Relaxed structures: Cs2MoOF5

In Cs2MoOF5, every Cs atom was replaced by Na or K. Each began in the structure of Cs2MoOF5, and the atoms and the lattice relaxed within its symmetry.

Cs2MoOF5 (I4mm), spin-polarized, relaxed in WC (GPAW):
{"group": "I4mm", "cell": {"a": 6.359, "c": 8.898}, "sites": [["Cs", "4b", 0, 0.5, 0.4978], ["F", "2a", 0, 0, 0.5349], ["F", "8c", 0.2167, 0.2167, 0.7379], ["Mo", "2a", 0, 0, 0.7604], ["O", "2a", 0, 0, 0.9515]]}

Cs2MoOF5 (I4mm), spin-polarized, relaxed in BEEF-vdW (VASP):
{"group": "I4mm", "cell": {"a": 6.708, "c": 9.295}, "sites": [["Cs", "4b", 0, 0.5, 0.498], ["F", "2a", 0, 0, 0.5398], ["F", "8c", 0.2097, 0.2097, 0.7388], ["Mo", "2a", 0, 0, 0.7595], ["O", "2a", 0, 0, 0.9437]]}

Cs2MoOF5 (I4mm), spin-polarized, relaxed in r2SCAN+D3(BJ)-ATM (our DFT code):
{"group": "I4mm", "cell": {"a": 6.444, "c": 8.972}, "sites": [["Cs", "4b", 0, 0.5, 0.4975], ["F", "2a", 0, 0, 0.5365], ["F", "8c", 0.2144, 0.2144, 0.7379], ["Mo", "2a", 0, 0, 0.7606], ["O", "2a", 0, 0, 0.9504]]}

Cs2MoOF5 (I4mm), spin-polarized, relaxed in optB88-vdW (SIESTA):
{"group": "I4mm", "cell": {"a": 6.385, "c": 8.794}, "sites": [["Cs", "4b", 0, 0.5, 0.4954], ["F", "2a", 0, 0, 0.5304], ["F", "8c", 0.2191, 0.2191, 0.7386], ["Mo", "2a", 0, 0, 0.7605], ["O", "2a", 0, 0, 0.9578]]}

Na2MoOF5 (I4mm), spin-polarized, unstable to distortion according to a learned potential, relaxed in PBEsol (our DFT code):
{"group": "I4mm", "cell": {"a": 5.627, "c": 9.325}, "sites": [["F", "2a", 0, 0, 0.528], ["F", "8c", 0.241, 0.241, 0.7103], ["Mo", "2a", 0, 0, 0.7474], ["Na", "4b", 0, 0.5, 0.0734], ["O", "2a", 0, 0, 0.9305]]}

Na2MoOF5 (I4mm), spin-polarized, unstable to distortion according to a learned potential, relaxed in r2SCAN (our DFT code):
{"group": "I4mm", "cell": {"a": 5.522, "c": 9.143}, "sites": [["F", "2a", 0, 0, 0.5255], ["F", "8c", 0.2447, 0.2447, 0.7119], ["Mo", "2a", 0, 0, 0.7517], ["Na", "4b", 0, 0.5, 0.0657], ["O", "2a", 0, 0, 0.9381]]}

Na2MoOF5 (I4mm), spin-polarized, unstable to distortion according to a learned potential, relaxed in WC (GPAW):
{"group": "I4mm", "cell": {"a": 5.501, "c": 8.873}, "sites": [["F", "2a", 0, 0, 0.5212], ["F", "8c", 0.2454, 0.2454, 0.7146], ["Mo", "2a", 0, 0, 0.7526], ["Na", "4b", 0, 0.5, 0.0588], ["O", "2a", 0, 0, 0.9441]]}

Na2MoOF5 (I4mm), spin-polarized, unstable to distortion according to a learned potential, relaxed in BEEF-vdW (VASP):
{"group": "I4mm", "cell": {"a": 5.696, "c": 9.064}, "sites": [["F", "2a", 0, 0, 0.5201], ["F", "8c", 0.242, 0.242, 0.7131], ["Mo", "2a", 0, 0, 0.7506], ["Na", "4b", 0, 0.5, 0.0659], ["O", "2a", 0, 0, 0.9392]]}

K2MoOF5 (I4mm), spin-polarized, unstable to distortion according to a learned potential, relaxed in PBEsol (our DFT code) (doubtful: two programs disagree under PBEsol):
{"group": "I4mm", "cell": {"a": 5.953, "c": 8.517}, "sites": [["F", "2a", 0, 0, 0.5234], ["F", "8c", 0.2304, 0.2304, 0.7324], ["K", "4b", 0, 0.5, 0.0109], ["Mo", "2a", 0, 0, 0.7594], ["O", "2a", 0, 0, 0.9601]]}

K2MoOF5 (I4mm), spin-polarized, unstable to distortion according to a learned potential, relaxed in r2SCAN (our DFT code) (doubtful: two programs disagree under PBEsol):
{"group": "I4mm", "cell": {"a": 5.94, "c": 8.347}, "sites": [["F", "2a", 0, 0, 0.5203], ["F", "8c", 0.2316, 0.2316, 0.7346], ["K", "4b", 0, 0.5, 0.0043], ["Mo", "2a", 0, 0, 0.7613], ["O", "2a", 0, 0, 0.9653]]}

K2MoOF5 (I4mm), spin-polarized, unstable to distortion according to a learned potential, relaxed in WC (GPAW):
{"group": "I4mm", "cell": {"a": 5.89, "c": 8.318}, "sites": [["F", "2a", 0, 0, 0.5195], ["F", "8c", 0.2328, 0.2328, 0.7343], ["K", "4b", 0, 0.5, 0.0059], ["Mo", "2a", 0, 0, 0.7607], ["O", "2a", 0, 0, 0.965]]}

K2MoOF5 (I4mm), spin-polarized, unstable to distortion according to a learned potential, relaxed in BEEF-vdW (VASP):
{"group": "I4mm", "cell": {"a": 6.15, "c": 8.505}, "sites": [["F", "2a", 0, 0, 0.5213], ["F", "8c", 0.2278, 0.2278, 0.7368], ["K", "4b", 0, 0.5, 0.0012], ["Mo", "2a", 0, 0, 0.7611], ["O", "2a", 0, 0, 0.9621]]}

K2MoOF5 (I4mm), spin-polarized, unstable to distortion according to a learned potential, relaxed in r2SCAN+D3(BJ)-ATM (our DFT code):
{"group": "I4mm", "cell": {"a": 5.899, "c": 8.248}, "sites": [["F", "2a", 0, 0, 0.5182], ["F", "8c", 0.2331, 0.2331, 0.7353], ["K", "4b", 0, 0.5, 0.0022], ["Mo", "2a", 0, 0, 0.7619], ["O", "2a", 0, 0, 0.9682]]}

K2MoOF5 (I4mm), spin-polarized, unstable to distortion according to a learned potential, relaxed in optB88-vdW (SIESTA):
{"group": "I4mm", "cell": {"a": 5.92, "c": 8.124}, "sites": [["F", "2a", 0, 0, 0.5135], ["F", "8c", 0.2353, 0.2353, 0.7367], ["K", "4b", 0, 0.5, 0.4981], ["Mo", "2a", 0, 0, 0.7621], ["O", "2a", 0, 0, 0.9752]]}
